Relaxed structures from a DFT study of S on O's site in Ga2O3 (C2/m); threefold (two octahedral Ga neighbors) O site, neutral

They can include metastable forms, forms that only their symmetry keeps from distorting, and reference structures, such as a clean host or a free molecule. Many lattices were held, and may come from another functional.

A supercell with the defect (36 Ga, 53 O and 1 S atoms), relaxed in r2SCAN:
90
Lattice="0 9.1397 0 7.5287 4.5699 -5.651 -10.8849 0 -5.6579" pbc="T T T"
O -3.691 6.134 -10
O -3.691 12.144 -10
Ga -2.756 4.57 -9.921
O -3.649 9.139 -9.926
Ga -2.645 7.618 -9.628
Ga -2.644 10.661 -9.628
O -5.91 4.57 -9.111
O 0.327 6.122 -9.129
O -5.933 7.621 -9.11
O 0.234 9.14 -9.105
O -5.934 10.658 -9.11
O 0.325 12.16 -9.13
S -1.762 4.566 -7.984
O -2.182 7.645 -7.85
O -2.182 10.63 -7.849
Ga -5.443 4.569 -7.334
Ga 0.664 6.094 -7.313
Ga -5.448 7.621 -7.34
Ga 0.681 9.14 -7.32
Ga -5.449 10.655 -7.339
Ga 0.662 12.187 -7.314
O -4.449 3.042 -7.051
O -4.448 6.096 -7.052
O 1.665 4.57 -7.016
O 1.678 7.617 -7.026
O -4.449 9.139 -7.039
O 1.677 10.664 -7.027
Ga -8.649 1.521 -6.744
Ga -8.681 4.569 -6.687
Ga 3.575 4.569 -6.697
Ga -8.648 7.616 -6.743
Ga 3.586 7.619 -6.703
Ga -2.535 9.138 -6.691
Ga 3.585 10.659 -6.703
Ga -2.57 2.955 -6.603
Ga -2.568 6.182 -6.603
O -6.775 1.528 -6.03
O -6.778 4.569 -6.02
O 5.482 4.569 -6.017
O -6.773 7.608 -6.03
O 5.475 7.619 -6.013
O -0.644 9.139 -5.995
O 5.475 10.659 -6.013
O -0.61 2.989 -5.927
O -0.61 6.149 -5.928
O -8.82 9.14 -5.406
O -8.839 3.04 -5.294
O -2.691 4.571 -5.264
O -8.839 6.099 -5.295
O 3.416 6.088 -5.296
O -2.715 7.632 -5.272
O 3.435 9.139 -5.311
O -2.715 10.646 -5.272
O 3.416 12.189 -5.296
Ga -6.932 3.058 -4.625
Ga -0.813 4.57 -4.565
Ga -6.932 6.082 -4.626
Ga 5.287 6.104 -4.616
Ga -0.788 7.62 -4.583
Ga -6.936 9.14 -4.625
Ga 5.327 9.14 -4.615
Ga -0.788 10.66 -4.583
Ga 5.287 12.175 -4.615
O -5.015 3.058 -4.307
O -5.015 6.08 -4.307
O -5.029 9.139 -4.299
O 1.093 4.568 -4.249
O 1.114 7.624 -4.245
O 1.114 10.653 -4.244
Ga -4.066 1.523 -3.969
Ga 2.088 3.047 -3.979
Ga -4.031 4.569 -3.97
Ga 2.088 6.09 -3.979
Ga -4.065 7.615 -3.969
Ga 2.122 9.138 -3.996
O -1.179 3.039 -3.414
O -1.177 6.101 -3.414
O -1.185 9.14 -3.447
O -3.588 1.519 -2.2
O 2.574 3.058 -2.206
O -3.579 4.569 -2.2
O 2.574 6.079 -2.206
O -3.587 7.618 -2.2
O 2.618 9.138 -2.239
Ga -0.713 9.139 -1.68
Ga -0.696 3.041 -1.644
Ga -0.695 6.099 -1.644
O 0.307 1.511 -1.386
O 0.297 4.57 -1.36
O 0.308 7.629 -1.385

A supercell with the defect (64 Ga, 95 O and 1 S atoms), relaxed in r2SCAN:
160
Lattice="0 -12.1863 0 10.8849 0 5.6579 -2.7817 -6.0931 11.3065" pbc="T T T"
Ga 0.598 -12.186 1.385
O -0.298 -7.619 1.375
O -0.298 -4.566 1.376
Ga 0.709 -9.137 1.68
Ga 0.691 -6.092 1.666
Ga 0.709 -3.047 1.68
O 3.678 -10.638 2.177
O 3.58 -7.617 2.214
O 3.58 -4.57 2.213
O 3.678 -1.549 2.177
S 1.581 -12.186 3.33
O 1.179 -6.093 3.435
O 1.162 -9.094 3.462
O 1.162 -3.091 3.462
Ga 4.018 -10.664 3.993
Ga 4.044 -7.617 3.992
Ga 4.044 -4.57 3.992
Ga 4.018 -1.524 3.993
O 5.019 -12.187 4.292
O 5.033 -9.142 4.283
O 5.042 -6.093 4.278
O 5.033 -3.045 4.283
Ga 6.932 -12.187 4.599
Ga 6.941 -9.136 4.597
Ga 0.816 -7.586 4.607
Ga 6.952 -6.093 4.606
Ga 0.816 -4.599 4.607
Ga 6.941 -3.051 4.596
Ga 0.78 -13.809 4.71
Ga 0.781 -10.562 4.709
O 8.837 -12.186 5.286
O 8.828 -9.135 5.286
O 2.709 -7.605 5.306
O 8.849 -6.093 5.296
O 2.709 -4.581 5.306
O 8.828 -3.052 5.286
O 2.739 -13.77 5.38
O 2.739 -10.602 5.38
O 6.773 -10.667 6.009
O 0.638 -9.112 6.04
O 6.789 -7.613 6.005
O 0.648 -6.093 5.997
O 6.789 -4.573 6.005
O 0.638 -3.074 6.04
O 6.773 -1.519 6.008
O 0.649 -12.186 6.057
Ga 2.538 -12.186 6.743
Ga 8.641 -10.651 6.69
Ga 2.567 -9.131 6.73
Ga 8.679 -7.615 6.69
Ga 2.559 -6.093 6.697
Ga 8.679 -4.571 6.69
Ga 2.567 -3.055 6.73
Ga 8.641 -1.535 6.69
O -1.683 -13.706 7.032
O -1.683 -10.666 7.033
O 10.548 -10.62 6.963
O -1.697 -7.616 7.027
O 4.469 -6.093 7.042
O -1.697 -4.57 7.027
O 10.548 -1.565 6.963
O 4.449 -12.186 7.06
O 4.473 -9.127 7.063
O 4.473 -3.06 7.063
Ga -0.711 -15.236 7.338
Ga 5.447 -13.71 7.331
Ga 5.447 -10.662 7.331
Ga -0.711 -9.136 7.338
Ga 5.474 -7.61 7.333
Ga -0.698 -6.093 7.291
Ga 5.474 -4.577 7.333
Ga -0.692 -12.186 7.357
O 2.177 -13.717 7.893
O 8.338 -12.186 7.857
O 2.177 -10.656 7.893
O 8.306 -9.133 7.858
O 2.193 -7.609 7.863
O 8.317 -6.093 7.854
O 2.193 -4.577 7.863
O 8.306 -3.054 7.858
O -0.19 -6.093 9.047
O -0.22 -15.224 9.103
O 5.937 -13.707 9.104
O -0.229 -12.186 9.128
O 5.937 -10.665 9.104
O -0.22 -9.149 9.103
O 5.945 -7.614 9.109
O 5.945 -4.571 9.109
Ga 8.797 -12.186 9.638
Ga 8.78 -9.13 9.633
Ga 2.675 -7.615 9.636
Ga 8.779 -6.093 9.632
Ga 2.675 -4.571 9.635
Ga 8.78 -3.057 9.633
Ga 2.662 -13.709 9.661
Ga 2.662 -10.664 9.661
O 3.665 -15.231 9.927
O 9.783 -13.72 9.929
O 3.661 -12.186 9.943
O 9.784 -10.653 9.929
O 3.665 -9.141 9.927
O 9.782 -7.61 9.932
O 3.672 -6.093 9.919
O 9.781 -4.576 9.932
Ga -0.55 -16.762 10.218
Ga -0.551 -7.611 10.219
Ga 5.572 -15.231 10.262
Ga -0.582 -13.712 10.283
Ga 5.576 -12.186 10.263
Ga -0.582 -10.66 10.283
Ga 5.572 -9.141 10.262
Ga 5.573 -6.093 10.266
O 1.33 -16.754 10.928
O 1.33 -7.619 10.928
O 7.459 -15.231 10.956
O 1.317 -13.708 10.961
O 7.469 -12.186 10.954
O 1.317 -10.665 10.961
O 7.459 -9.142 10.956
O 7.457 -6.093 10.955
O -0.72 -6.093 11.553
O -0.738 -15.242 11.67
O 5.409 -13.703 11.664
O -0.744 -12.186 11.676
O 5.409 -10.67 11.664
O -0.739 -9.13 11.671
O 5.399 -7.623 11.662
O 5.399 -4.563 11.662
Ga 1.171 -15.22 12.342
Ga 1.171 -9.154 12.341
Ga 1.177 -6.093 12.335
Ga 7.291 -13.709 12.357
Ga 1.15 -12.187 12.373
Ga 7.291 -10.665 12.357
Ga 7.279 -7.62 12.351
Ga 7.279 -4.566 12.351
O 3.086 -15.217 12.664
O 3.066 -12.187 12.684
O 3.086 -9.156 12.664
O 3.087 -6.093 12.656
Ga 4.058 -16.75 12.971
Ga 4.073 -13.701 12.974
Ga 4.073 -10.672 12.973
Ga 4.058 -7.623 12.971
O 6.934 -15.232 13.519
O 6.937 -12.187 13.518
O 6.934 -9.141 13.519
O 6.908 -6.093 13.5
O 4.516 -16.757 14.751
O 4.53 -13.705 14.752
O 4.53 -10.667 14.752
O 4.517 -7.616 14.751
Ga 7.399 -15.24 15.3
Ga 7.404 -12.186 15.296
Ga 7.399 -9.133 15.3
Ga 7.38 -6.093 15.267
O 8.402 -16.768 15.565
O 8.395 -13.714 15.59
O 8.395 -10.659 15.59
O 8.402 -7.604 15.565

A supercell with the defect (36 Ga, 53 O and 1 S atoms), relaxed in HSE06:
90
Lattice="0 9.1259 0 7.529 4.563 -5.6313 -10.8985 0 -5.6559" pbc="T T T"
O -3.699 6.121 -9.986
O -3.7 12.129 -9.986
Ga -2.768 4.562 -9.903
O -3.659 9.125 -9.914
Ga -2.665 7.605 -9.616
Ga -2.665 10.645 -9.616
O -5.904 4.563 -9.094
O 0.328 6.111 -9.105
O -5.925 7.609 -9.093
O 0.245 9.127 -9.081
O -5.925 10.642 -9.092
O 0.326 12.143 -9.107
S -1.772 4.56 -7.965
O -2.213 7.635 -7.841
O -2.213 10.615 -7.841
Ga -5.448 4.563 -7.321
Ga 0.665 6.084 -7.295
Ga -5.452 7.61 -7.325
Ga 0.685 9.127 -7.301
Ga -5.453 10.641 -7.325
Ga 0.663 12.17 -7.295
O -4.462 3.039 -7.036
O 1.658 4.564 -6.998
O -4.461 6.087 -7.037
O 1.671 7.605 -7.008
O -4.464 9.126 -7.024
O 1.67 10.649 -7.008
Ga -8.663 1.519 -6.742
Ga -8.696 4.563 -6.684
Ga 3.572 4.563 -6.684
Ga -8.663 7.607 -6.742
Ga 3.581 7.608 -6.689
Ga -2.544 9.125 -6.687
Ga 3.581 10.644 -6.69
Ga -2.581 2.948 -6.592
Ga -2.58 6.177 -6.591
O -6.788 1.526 -6.033
O -6.79 4.563 -6.023
O 5.48 4.563 -6.011
O -6.787 7.598 -6.032
O 5.473 7.608 -6.005
O -0.653 9.126 -5.995
O 5.473 10.644 -6.005
O -0.616 2.983 -5.922
O -0.616 6.143 -5.923
O -8.833 9.126 -5.4
O -8.85 3.037 -5.284
O -8.85 6.088 -5.284
O 3.418 6.079 -5.273
O -2.722 7.619 -5.259
O 3.436 9.126 -5.29
O -2.722 10.633 -5.259
O 3.418 12.172 -5.273
O -2.696 4.565 -5.245
Ga -6.943 3.054 -4.618
Ga -0.817 4.563 -4.553
Ga -6.943 6.074 -4.619
Ga 5.29 6.094 -4.599
Ga -0.788 7.607 -4.575
Ga -6.946 9.127 -4.619
Ga 5.329 9.126 -4.599
Ga -0.788 10.645 -4.575
Ga 5.289 12.157 -4.599
O -5.023 3.053 -4.306
O -5.023 6.073 -4.305
O -5.036 9.126 -4.297
O 1.093 4.563 -4.246
O 1.116 7.613 -4.242
O 1.116 10.638 -4.242
Ga -4.08 1.522 -3.97
Ga 2.08 3.044 -3.974
Ga -4.048 4.563 -3.971
Ga 2.08 6.081 -3.974
Ga -4.08 7.604 -3.97
Ga 2.114 9.126 -3.992
O -1.162 3.035 -3.405
O -1.16 6.092 -3.405
O -1.166 9.126 -3.442
O -3.611 1.518 -2.205
O 2.554 3.054 -2.204
O -3.604 4.563 -2.205
O 2.554 6.072 -2.204
O -3.611 7.608 -2.205
O 2.599 9.126 -2.238
Ga -0.708 9.127 -1.678
Ga -0.69 3.037 -1.639
Ga -0.689 6.09 -1.639
O 0.304 1.51 -1.381
O 0.294 4.564 -1.354
O 0.304 7.618 -1.38

A supercell with the defect (36 Ga, 53 O and 1 S atoms), relaxed in PBEsol:
90
Lattice="0 9.148 0 7.5225 4.574 -5.6366 -10.8866 0 -5.6577" pbc="T T T"
O -3.697 6.136 -9.983
O -3.697 12.157 -9.983
Ga -2.763 4.573 -9.901
O -3.655 9.147 -9.914
Ga -2.655 7.623 -9.617
Ga -2.654 10.67 -9.617
O -5.926 4.575 -9.103
O 0.31 6.128 -9.115
O -5.946 7.629 -9.102
O 0.219 9.15 -9.092
O -5.947 10.668 -9.101
O 0.307 12.172 -9.117
S -1.741 4.57 -7.971
O -2.179 7.65 -7.842
O -2.179 10.642 -7.842
Ga -5.446 4.574 -7.33
Ga 0.662 6.099 -7.303
Ga -5.449 7.629 -7.335
Ga 0.68 9.149 -7.31
Ga -5.451 10.666 -7.334
Ga 0.66 12.2 -7.304
O -4.454 3.047 -7.05
O -4.453 6.101 -7.051
O 1.661 4.575 -7.007
O 1.671 7.624 -7.018
O -4.454 9.148 -7.035
O 1.671 10.676 -7.02
Ga -8.652 1.523 -6.746
Ga -8.685 4.573 -6.688
Ga 3.571 4.573 -6.691
Ga -8.651 7.624 -6.745
Ga 3.58 7.626 -6.695
Ga -2.538 9.147 -6.69
Ga 3.579 10.669 -6.696
Ga -2.575 2.961 -6.601
Ga -2.574 6.185 -6.6
O -6.777 1.529 -6.026
O -6.78 4.574 -6.017
O 5.478 4.574 -6.004
O -6.775 7.616 -6.026
O 5.47 7.626 -6
O -0.647 9.148 -5.987
O 5.47 10.669 -6
O -0.612 2.994 -5.918
O -0.612 6.154 -5.919
O -8.825 9.149 -5.407
O -8.842 3.043 -5.296
O -2.697 4.577 -5.261
O -8.843 6.105 -5.297
O 3.411 6.095 -5.288
O -2.719 7.64 -5.27
O 3.43 9.149 -5.304
O -2.719 10.657 -5.27
O 3.411 12.201 -5.288
Ga -6.935 3.063 -4.621
Ga -0.817 4.575 -4.558
Ga -6.935 6.088 -4.622
Ga 5.282 6.11 -4.602
Ga -0.791 7.627 -4.575
Ga -6.939 9.15 -4.622
Ga 5.323 9.148 -4.603
Ga -0.791 10.67 -4.574
Ga 5.281 12.187 -4.602
O -5.017 3.061 -4.307
O -5.018 6.087 -4.306
O -5.031 9.148 -4.296
O 1.09 4.573 -4.242
O 1.112 7.631 -4.238
O 1.112 10.663 -4.237
Ga -4.071 1.526 -3.967
Ga 2.082 3.05 -3.973
Ga -4.037 4.574 -3.967
Ga 2.082 6.096 -3.972
Ga -4.071 7.622 -3.967
Ga 2.117 9.147 -3.989
O -1.189 3.043 -3.411
O -1.188 6.107 -3.411
O -1.194 9.149 -3.443
O -3.579 1.522 -2.203
O 2.58 3.061 -2.203
O -3.572 4.573 -2.202
O 2.58 6.085 -2.203
O -3.579 7.625 -2.203
O 2.624 9.147 -2.235
Ga -0.709 9.149 -1.679
Ga -0.694 3.045 -1.645
Ga -0.694 6.105 -1.645
O 0.305 1.515 -1.386
O 0.294 4.575 -1.361
O 0.306 7.635 -1.385
